Crystal record: Sc3Ga2Al2N7 (R-3m)

Sc3Ga2Al2N7 was derived from Sc3In2Al2N7 (R-3m; itself made from ScN by substitution) by replacing In by Ga.

Method
We optimised the atoms and lattice with plane-wave HSE06 in our DFT code, keeping the symmetry. For comparison we relaxed it with r2SCAN (our DFT code) and the machine-learned potential PET-OMat-S.

Computing times, on virtual CPUs of a shared AMD EPYC server
Method | k-points | One run
HSE06 (our DFT code) | 5×5×5 | 49 s on 2 CPUs
r2SCAN (our DFT code) | 8×8×8 | 67 s on 1 CPU
LAK (VASP) | 8×8×8 | not given
TASK (VASP) | 8×8×8 | not given
PET-OMat-S | n/a | under 1 s on 1 CPU
One run is the wall time to compute the 14-atom cell from scratch, at fixed geometry with those k-points, plus any analysis of its bands, orbitals and charges, which differs between methods. Semilocal runs correct the energies, forces and stresses of HSE06 (our DFT code) for a coarse k-mesh, and a single run's time leaves them out.

The HSE06 k-mesh is coarse, which can put its gap about 0.05 eV off.

Structure
{"space_group": "R-3m (No. 166, hexagonal axes)", "abc_angstrom": [3.034, 3.034, 51.928], "angles": [90, 90, 120], "sites": [["N", "3b", 0, 0, 0.5], ["N", "6c", 0, 0, 0.2135], ["N", "6c", 0, 0, 0.0762], ["N", "6c", 0, 0, 0.3587], ["Al", "6c", 0, 0, 0.4313], ["Sc", "6c", 0, 0, 0.2825], ["Sc", "3a", 0, 0, 0], ["Ga", "6c", 0, 0, 0.1434]]}

Properties
Band gap (eV): HSE06 gives 1.50, r2SCAN gives 0.83
Formation energy (eV/atom): HSE06 gives −1.240, r2SCAN gives −1.338, PET-OMat-S gives −1.163
Volume per atom (Å³): HSE06 gives 9.86, r2SCAN gives 9.92, PET-OMat-S gives 10.14
Bulk modulus (GPa): PET-OMat-S gives 211
Harmonic-mean electron mass (m_e): r2SCAN gives 0.402
Harmonic-mean hole mass (m_e): r2SCAN gives 0.58

In HSE06 the gap is indirect. Local-orbital PBEsol in the program SIESTA disagrees on the band gap, giving 0.37 eV. PBEsol in our DFT code disagrees on the band gap, giving 0.39 eV.

Stability
At 0 K, HSE06 finds no imaginary vibration at the zone centre.